Relaxed structures: Ti4Co7Ni

Hydrostatic pressure was applied to Ti4Co7Ni. The atoms and the lattice relaxed at each pressure.

Ti4Co7Ni (P2/m), relaxed in OFR2 (VASP):
{"group": "P2/m", "cell": {"a": 4.633, "b": 4.642, "c": 6.556, "beta": 90.18}, "sites": [["Co", "1d", 0.5, 0, 0], ["Co", "1f", 0, 0.5, 0.5], ["Co", "1h", 0.5, 0.5, 0.5], ["Co", "4o", 0.2532, 0.2498, 0.2513], ["Ni", "1a", 0, 0, 0], ["Ti", "2m", 0.2494, 0, 0.6236], ["Ti", "2n", 0.2504, 0.5, 0.8739]]}

Ti4Co7Ni (P2/m), relaxed in HSE03 (our DFT code):
{"group": "P2/m", "cell": {"a": 4.642, "b": 4.643, "c": 6.562, "beta": 90.12}, "sites": [["Co", "1d", 0.5, 0, 0], ["Co", "1f", 0, 0.5, 0.5], ["Co", "1h", 0.5, 0.5, 0.5], ["Co", "4o", 0.2532, 0.2494, 0.2509], ["Ni", "1a", 0, 0, 0], ["Ti", "2m", 0.251, 0, 0.622], ["Ti", "2n", 0.2515, 0.5, 0.8712]]}

Ti4Co7Ni (P2/m), relaxed in optB88-vdW (SIESTA):
{"group": "P2/m", "cell": {"a": 4.684, "b": 4.693, "c": 6.633, "beta": 90.19}, "sites": [["Co", "1d", 0.5, 0, 0], ["Co", "1f", 0, 0.5, 0.5], ["Co", "1h", 0.5, 0.5, 0.5], ["Co", "4o", 0.2526, 0.2498, 0.2512], ["Ni", "1a", 0, 0, 0], ["Ti", "2m", 0.2494, 0, 0.6236], ["Ti", "2n", 0.2506, 0.5, 0.874]]}

Ti4Co7Ni (P2/m), at 5 GPa, relaxed in r2SCAN (our DFT code):
{"group": "P2/m", "cell": {"a": 4.62, "b": 4.63, "c": 6.539, "beta": 90.2}, "sites": [["Co", "1d", 0.5, 0, 0], ["Co", "1f", 0, 0.5, 0.5], ["Co", "1h", 0.5, 0.5, 0.5], ["Co", "4o", 0.2529, 0.2497, 0.2512], ["Ni", "1a", 0, 0, 0], ["Ti", "2m", 0.2493, 0, 0.6236], ["Ti", "2n", 0.2503, 0.5, 0.874]]}

Ti4Co7Ni (P2/m), at 5 GPa, relaxed in PBEsol (our DFT code):
{"group": "P2/m", "cell": {"a": 4.603, "b": 4.613, "c": 6.514, "beta": 90.18}, "sites": [["Co", "1d", 0.5, 0, 0], ["Co", "1f", 0, 0.5, 0.5], ["Co", "1h", 0.5, 0.5, 0.5], ["Co", "4o", 0.2529, 0.2498, 0.2512], ["Ni", "1a", 0, 0, 0], ["Ti", "2m", 0.2492, 0, 0.6237], ["Ti", "2n", 0.2503, 0.5, 0.8741]]}

Ti4Co7Ni (P2/m), at 5 GPa, relaxed in HSE06 (our DFT code):
{"group": "P2/m", "cell": {"a": 4.61, "b": 4.604, "c": 6.511, "beta": 90.05}, "sites": [["Co", "1b", 0, 0.5, 0], ["Co", "1c", 0, 0, 0.5], ["Co", "1e", 0.5, 0.5, 0], ["Co", "4o", 0.247, 0.2493, 0.2492], ["Ni", "1g", 0.5, 0, 0.5], ["Ti", "2m", 0.2491, 0, 0.878], ["Ti", "2n", 0.2486, 0.5, 0.6291]]}

Ti4Co7Ni (P2/m), at 5 GPa, relaxed in HSE03 (our DFT code):
{"group": "P2/m", "cell": {"a": 4.609, "b": 4.612, "c": 6.515, "beta": 90.14}, "sites": [["Co", "1d", 0.5, 0, 0], ["Co", "1f", 0, 0.5, 0.5], ["Co", "1h", 0.5, 0.5, 0.5], ["Co", "4o", 0.253, 0.2494, 0.2509], ["Ni", "1a", 0, 0, 0], ["Ti", "2m", 0.2508, 0, 0.6223], ["Ti", "2n", 0.2512, 0.5, 0.8716]]}

Ti4Co7Ni (P2/m), at 10 GPa, relaxed in r2SCAN (our DFT code):
{"group": "P2/m", "cell": {"a": 4.59, "b": 4.6, "c": 6.497, "beta": 90.2}, "sites": [["Co", "1d", 0.5, 0, 0], ["Co", "1f", 0, 0.5, 0.5], ["Co", "1h", 0.5, 0.5, 0.5], ["Co", "4o", 0.2528, 0.2498, 0.2511], ["Ni", "1a", 0, 0, 0], ["Ti", "2m", 0.2493, 0, 0.6237], ["Ti", "2n", 0.2502, 0.5, 0.8741]]}

Ti4Co7Ni (P2/m), at 10 GPa, relaxed in PBEsol (our DFT code):
{"group": "P2/m", "cell": {"a": 4.573, "b": 4.583, "c": 6.472, "beta": 90.18}, "sites": [["Co", "1d", 0.5, 0, 0], ["Co", "1f", 0, 0.5, 0.5], ["Co", "1h", 0.5, 0.5, 0.5], ["Co", "4o", 0.2527, 0.2498, 0.2511], ["Ni", "1a", 0, 0, 0], ["Ti", "2m", 0.2492, 0, 0.6238], ["Ti", "2n", 0.2503, 0.5, 0.8742]]}

Ti4Co7Ni (P2/m), at 10 GPa, relaxed in HSE06 (our DFT code):
{"group": "P2/m", "cell": {"a": 4.579, "b": 4.576, "c": 6.469, "beta": 90.08}, "sites": [["Co", "1b", 0, 0.5, 0], ["Co", "1c", 0, 0, 0.5], ["Co", "1e", 0.5, 0.5, 0], ["Co", "4o", 0.2472, 0.2494, 0.2492], ["Ni", "1g", 0.5, 0, 0.5], ["Ti", "2m", 0.2492, 0, 0.8777], ["Ti", "2n", 0.2489, 0.5, 0.6286]]}

Ti4Co7Ni (P2/m), at 10 GPa, relaxed in HSE03 (our DFT code):
{"group": "P2/m", "cell": {"a": 4.578, "b": 4.583, "c": 6.474, "beta": 90.16}, "sites": [["Co", "1d", 0.5, 0, 0], ["Co", "1f", 0, 0.5, 0.5], ["Co", "1h", 0.5, 0.5, 0.5], ["Co", "4o", 0.2528, 0.2495, 0.2509], ["Ni", "1a", 0, 0, 0], ["Ti", "2m", 0.2506, 0, 0.6226], ["Ti", "2n", 0.2509, 0.5, 0.872]]}

Ti4Co7Ni (P2/m), at 20 GPa, relaxed in r2SCAN (our DFT code):
{"group": "P2/m", "cell": {"a": 4.537, "b": 4.547, "c": 6.422, "beta": 90.2}, "sites": [["Co", "1d", 0.5, 0, 0], ["Co", "1f", 0, 0.5, 0.5], ["Co", "1h", 0.5, 0.5, 0.5], ["Co", "4o", 0.2526, 0.2498, 0.251], ["Ni", "1a", 0, 0, 0], ["Ti", "2m", 0.2492, 0, 0.6239], ["Ti", "2n", 0.25, 0.5, 0.8742]]}

Ti4Co7Ni (P2/m), at 20 GPa, relaxed in PBEsol (our DFT code):
{"group": "P2/m", "cell": {"a": 4.521, "b": 4.531, "c": 6.398, "beta": 90.18}, "sites": [["Co", "1d", 0.5, 0, 0], ["Co", "1f", 0, 0.5, 0.5], ["Co", "1h", 0.5, 0.5, 0.5], ["Co", "4o", 0.2525, 0.2499, 0.251], ["Ni", "1a", 0, 0, 0], ["Ti", "2m", 0.2491, 0, 0.624], ["Ti", "2n", 0.2502, 0.5, 0.8743]]}

Ti4Co7Ni (P2/m), at 20 GPa, relaxed in OFR2 (VASP):
{"group": "P2/m", "cell": {"a": 4.519, "b": 4.528, "c": 6.396, "beta": 90.18}, "sites": [["Co", "1d", 0.5, 0, 0], ["Co", "1f", 0, 0.5, 0.5], ["Co", "1h", 0.5, 0.5, 0.5], ["Co", "4o", 0.2526, 0.2498, 0.251], ["Ni", "1a", 0, 0, 0], ["Ti", "2m", 0.2492, 0, 0.6239], ["Ti", "2n", 0.2501, 0.5, 0.8743]]}

Ti4Co7Ni (P2/m), at 20 GPa, relaxed in HSE06 (our DFT code):
{"group": "P2/m", "cell": {"a": 4.524, "b": 4.527, "c": 6.396, "beta": 90.12}, "sites": [["Co", "1d", 0.5, 0, 0], ["Co", "1f", 0, 0.5, 0.5], ["Co", "1h", 0.5, 0.5, 0.5], ["Co", "4o", 0.2526, 0.2495, 0.2507], ["Ni", "1a", 0, 0, 0], ["Ti", "2m", 0.2505, 0, 0.6228], ["Ti", "2n", 0.2507, 0.5, 0.8721]]}

Ti4Co7Ni (P2/m), at 20 GPa, relaxed in HSE03 (our DFT code):
{"group": "P2/m", "cell": {"a": 4.524, "b": 4.532, "c": 6.4, "beta": 90.19}, "sites": [["Co", "1d", 0.5, 0, 0], ["Co", "1f", 0, 0.5, 0.5], ["Co", "1h", 0.5, 0.5, 0.5], ["Co", "4o", 0.2525, 0.2496, 0.2508], ["Ni", "1a", 0, 0, 0], ["Ti", "2m", 0.2504, 0, 0.623], ["Ti", "2n", 0.2506, 0.5, 0.8726]]}

Ti4Co7Ni (P2/m), at 20 GPa, relaxed in optB88-vdW (SIESTA):
{"group": "P2/m", "cell": {"a": 4.565, "b": 4.574, "c": 6.461, "beta": 90.18}, "sites": [["Co", "1d", 0.5, 0, 0], ["Co", "1f", 0, 0.5, 0.5], ["Co", "1h", 0.5, 0.5, 0.5], ["Co", "4o", 0.2521, 0.2499, 0.2509], ["Ni", "1a", 0, 0, 0], ["Ti", "2m", 0.2492, 0, 0.624], ["Ti", "2n", 0.2502, 0.5, 0.8744]]}
